Relaxed structures: Ba2WAlO6

One point defect at a time was put into Ba2WAlO6: O vacancy; Ba vacancy; O interstitial. The perfect cell has 30 atoms. Its lattice was held, and the atoms relaxed.

Ba2WAlO6 (I4/mmm), relaxed in r2SCAN:
{"group": "I4/mmm", "cell": {"a": 5.605, "c": 7.927}, "sites": [["Al", "2a", 0, 0, 0], ["Ba", "4d", 0, 0.5, 0.25], ["O", "4e", 0, 0, 0.2484], ["O", "8h", 0.2482, 0.2482, 0], ["W", "2b", 0, 0, 0.5]]}

Ba2WAlO6 (I4/mmm), relaxed in PBEsol:
{"group": "I4/mmm", "cell": {"a": 5.577, "c": 7.887}, "sites": [["Al", "2a", 0, 0, 0], ["Ba", "4d", 0, 0.5, 0.25], ["O", "4e", 0, 0, 0.2486], ["O", "8h", 0.2478, 0.2478, 0], ["W", "2b", 0, 0, 0.5]]}

A neutral O vacancy in Ba2WAlO6 (I4/mmm), 30-atom cell, relaxed in r2SCAN:
29
Lattice="-5.6054 0 0 0 5.6054 0 -2.8027 2.8027 -11.8909" pbc="T T T"
W -5.605 5.605 -11.886
Ba -5.605 2.803 -9.908
O -5.605 5.605 -9.906
Ba -2.803 5.605 -9.908
W -2.803 2.803 -7.933
O -7.001 4.21 -7.933
O -4.21 4.21 -7.933
Al -5.605 5.605 -7.927
O -7.001 7.001 -7.933
O -4.21 7.001 -7.933
O -5.605 5.605 -5.972
Ba -5.605 2.803 -5.941
Ba -2.803 5.605 -5.941
O -2.803 2.803 -5.845
Al -2.803 2.803 -3.963
W -5.605 5.605 -3.98
O -4.203 1.402 -3.943
O -1.402 1.402 -3.943
O -4.203 4.203 -3.943
O -1.402 4.203 -3.943
Ba -5.605 2.803 -1.984
O -2.803 2.803 -1.985
O -5.605 5.605 -1.968
Ba -2.803 5.605 -1.984
Al -5.605 5.605 -0.11
O -4.219 1.386 -0.003
O -1.386 1.386 -0.003
O -4.219 4.219 -0.003
O -1.386 4.219 -0.003

A neutral O vacancy in Ba2WAlO6 (I4/mmm), 30-atom cell, relaxed in PBEsol:
29
Lattice="-5.5771 0 0 0 5.5771 0 -2.7886 2.7886 -11.8309" pbc="T T T"
W -5.577 5.577 -11.823
Ba -5.577 2.789 -9.852
Ba -2.789 5.577 -9.852
O -5.577 5.577 -9.847
W -2.789 2.789 -7.877
O -6.964 4.19 -7.894
O -4.19 4.19 -7.894
Al -5.577 5.577 -7.888
O -6.964 6.964 -7.894
O -4.19 6.964 -7.894
Ba -5.577 2.789 -5.91
O -5.577 5.577 -5.943
Ba -2.789 5.577 -5.91
O -2.789 2.789 -5.848
W -5.577 5.577 -3.961
O -4.176 1.401 -3.931
O -1.401 1.401 -3.931
Al -2.789 2.789 -3.935
O -4.176 4.176 -3.931
O -1.401 4.176 -3.931
Ba -5.577 2.789 -1.976
O -2.789 2.789 -1.979
O -5.577 5.577 -1.959
Ba -2.789 5.577 -1.976
Al -5.577 5.577 -0.089
O -4.197 1.38 -0.002
O -1.38 1.38 -0.002
O -4.197 4.197 -0.002
O -1.38 4.197 -0.002

A neutral Ba vacancy in Ba2WAlO6 (I4/mmm), 30-atom cell, relaxed in r2SCAN:
{"group": "I-4m2", "cell": {"a": 5.605, "c": 23.782}, "sites": [["Al", "2a", 0, 0, 0], ["Al", "4e", 0, 0, 0.3295], ["Ba", "2c", 0, 0.5, 0.25], ["Ba", "4f", 0, 0.5, 0.0841], ["Ba", "4f", 0, 0.5, 0.5869], ["O", "4e", 0, 0, 0.0837], ["O", "4e", 0, 0, 0.2495], ["O", "4e", 0, 0, 0.4174], ["O", "8g", 0.2494, 0.2494, 0.5], ["O", "16j", 0.2441, 0.2509, 0.1664], ["W", "2b", 0, 0, 0.5], ["W", "4e", 0, 0, 0.1705]]}

A neutral Ba vacancy in Ba2WAlO6 (I4/mmm), 30-atom cell, relaxed in PBEsol:
{"group": "I-4m2", "cell": {"a": 5.577, "c": 23.662}, "sites": [["Al", "2a", 0, 0, 0], ["Al", "4e", 0, 0, 0.33], ["Ba", "2c", 0, 0.5, 0.25], ["Ba", "4f", 0, 0.5, 0.0841], ["Ba", "4f", 0, 0.5, 0.5869], ["O", "4e", 0, 0, 0.0836], ["O", "4e", 0, 0, 0.2496], ["O", "4e", 0, 0, 0.4171], ["O", "8g", 0.2496, 0.2496, 0.5], ["O", "16j", 0.2445, 0.2515, 0.1661], ["W", "2b", 0, 0, 0.5], ["W", "4e", 0, 0, 0.1702]]}

A neutral O interstitial in Ba2WAlO6 (I4/mmm), 30-atom cell, relaxed in r2SCAN:
{"group": "C2/m", "cell": {"a": 7.927, "b": 7.927, "c": 12.534, "beta": 108.43}, "sites": [["Al", "2c", 0, 0, 0.5], ["Al", "4i", 0.1856, 0.5, 0.837], ["Ba", "4g", 0, 0.2797, 0], ["Ba", "8j", 0.1735, 0.2586, 0.3331], ["O", "2a", 0, 0, 0], ["O", "4h", 0, 0.2551, 0.5], ["O", "4i", 0.0713, 0.5, 0.6641], ["O", "4i", 0.0754, 0, 0.6582], ["O", "4i", 0.1086, 0, 0.2032], ["O", "4i", 0.1236, 0.5, 0.1748], ["O", "4i", 0.2132, 0.5, 0.9946], ["O", "4i", 0.245, 0.5, 0.5034], ["O", "8j", 0.1543, 0.2534, 0.8355], ["W", "2d", 0, 0.5, 0.5], ["W", "4i", 0.1489, 0, 0.8465]]}

A neutral O interstitial in Ba2WAlO6 (I4/mmm), 30-atom cell, relaxed in PBEsol:
{"group": "C2/m", "cell": {"a": 7.887, "b": 7.887, "c": 12.471, "beta": 108.43}, "sites": [["Al", "2c", 0, 0, 0.5], ["Al", "4i", 0.1679, 0.5, 0.8337], ["Ba", "4g", 0, 0.2218, 0], ["Ba", "8j", 0.1592, 0.2428, 0.3334], ["O", "2b", 0, 0.5, 0], ["O", "4h", 0, 0.2512, 0.5], ["O", "4i", 0.0728, 0, 0.1755], ["O", "4i", 0.0837, 0, 0.6645], ["O", "4i", 0.091, 0.5, 0.2027], ["O", "4i", 0.0924, 0.5, 0.6631], ["O", "4i", 0.2138, 0, 0.9984], ["O", "4i", 0.2455, 0.5, 0.4962], ["O", "8j", 0.1785, 0.2505, 0.8341], ["W", "2d", 0, 0.5, 0.5], ["W", "4i", 0.1941, 0, 0.8415]]}
